Relaxed structures: TiSiC2

One point defect at a time was put into TiSiC2: C vacancy (site 1 of 8); C vacancy (site 8 of 8); C-on-Si antisite (site 2 of 4). The perfect cell has 48 atoms. Its lattice was held, and the atoms relaxed.

TiSiC2 (P3m1), relaxed in PBE (Quantum ESPRESSO):
{"group": "P3m1", "cell": {"a": 3.21, "c": 21.195}, "sites": [["C", "1a", 0, 0, 0.4034], ["C", "1a", 0, 0, 0.9047], ["C", "1b", "1/3", "2/3", 0.1549], ["C", "1b", "1/3", "2/3", 0.5371], ["C", "1b", "1/3", "2/3", 0.7864], ["C", "1c", "2/3", "1/3", 0.0223], ["C", "1c", "2/3", "1/3", 0.2699], ["C", "1c", "2/3", "1/3", 0.6698], ["Si", "1a", 0, 0, 0.9957], ["Si", "1b", "1/3", "2/3", 0.2435], ["Si", "1b", "1/3", "2/3", 0.8769], ["Si", "1c", "2/3", "1/3", 0.758], ["Ti", "1a", 0, 0, 0.501], ["Ti", "1b", "1/3", "2/3", 0.6342], ["Ti", "1c", "2/3", "1/3", 0.121], ["Ti", "1c", "2/3", "1/3", 0.3692]]}

A neutral C vacancy (site 1 of 8) in TiSiC2 (P3m1), 48-atom cell, spin-polarized, relaxed in PBE (Quantum ESPRESSO):
{"group": "P31m", "cell": {"a": 5.56, "c": 21.195}, "sites": [["C", "1a", 0, 0, 0.0205], ["C", "1a", 0, 0, 0.2707], ["C", "2b", "1/3", "2/3", 0.0208], ["C", "2b", "1/3", "2/3", 0.2706], ["C", "2b", "1/3", "2/3", 0.6684], ["C", "3c", 0, 0.3335, 0.406], ["C", "3c", 0, 0.3338, 0.9022], ["C", "3c", 0, 0.6669, 0.155], ["C", "3c", 0, 0.6676, 0.7831], ["C", "3c", 0, 0.6676, 0.5412], ["Si", "1a", 0, 0, 0.7541], ["Si", "2b", "1/3", "2/3", 0.7557], ["Si", "3c", 0, 0.3338, 0.9947], ["Si", "3c", 0, 0.6667, 0.2446], ["Si", "3c", 0, 0.6682, 0.875], ["Ti", "1a", 0, 0, 0.1211], ["Ti", "1a", 0, 0, 0.3717], ["Ti", "2b", "1/3", "2/3", 0.1213], ["Ti", "2b", "1/3", "2/3", 0.3716], ["Ti", "3c", 0, 0.3346, 0.5036], ["Ti", "3c", 0, 0.6694, 0.6343]]}

A neutral C vacancy (site 8 of 8) in TiSiC2 (P3m1), 48-atom cell, relaxed in PBE (Quantum ESPRESSO):
{"group": "P31m", "cell": {"a": 5.56, "c": 21.195}, "sites": [["C", "1a", 0, 0, 0.1557], ["C", "1a", 0, 0, 0.7864], ["C", "2b", "1/3", "2/3", 0.1557], ["C", "2b", "1/3", "2/3", 0.5358], ["C", "2b", "1/3", "2/3", 0.7852], ["C", "3c", 0, 0.3249, 0.6685], ["C", "3c", 0, 0.3332, 0.0223], ["C", "3c", 0, 0.3332, 0.2711], ["C", "3c", 0, 0.666, 0.4055], ["C", "3c", 0, 0.6664, 0.9043], ["Si", "1a", 0, 0, 0.2446], ["Si", "1a", 0, 0, 0.8768], ["Si", "2b", "1/3", "2/3", 0.2446], ["Si", "2b", "1/3", "2/3", 0.8764], ["Si", "3c", 0, 0.3316, 0.7571], ["Si", "3c", 0, 0.6665, 0.9957], ["Ti", "1a", 0, 0, 0.6293], ["Ti", "2b", "1/3", "2/3", 0.6334], ["Ti", "3c", 0, 0.3333, 0.1216], ["Ti", "3c", 0, 0.3335, 0.3708], ["Ti", "3c", 0, 0.6687, 0.5004]]}

A neutral C-on-Si antisite (site 2 of 4) in TiSiC2 (P3m1), 48-atom cell, relaxed in PBE (Quantum ESPRESSO):
{"group": "P31m", "cell": {"a": 5.56, "c": 21.195}, "sites": [["C", "1a", 0, 0, 0.1678], ["C", "1a", 0, 0, 0.2405], ["C", "1a", 0, 0, 0.5358], ["C", "1a", 0, 0, 0.7873], ["C", "2b", "1/3", "2/3", 0.1543], ["C", "2b", "1/3", "2/3", 0.5359], ["C", "2b", "1/3", "2/3", 0.7872], ["C", "3c", 0, 0.2917, 0.266], ["C", "3c", 0, 0.3316, 0.0247], ["C", "3c", 0, 0.3333, 0.6698], ["C", "3c", 0, 0.6662, 0.4011], ["C", "3c", 0, 0.6663, 0.9063], ["Si", "1a", 0, 0, 0.8782], ["Si", "2b", "1/3", "2/3", 0.2418], ["Si", "2b", "1/3", "2/3", 0.8781], ["Si", "3c", 0, 0.3333, 0.7585], ["Si", "3c", 0, 0.6659, 0.9976], ["Ti", "1a", 0, 0, 0.6334], ["Ti", "2b", "1/3", "2/3", 0.6335], ["Ti", "3c", 0, 0.327, 0.1239], ["Ti", "3c", 0, 0.3302, 0.3662], ["Ti", "3c", 0, 0.6666, 0.4991]]}
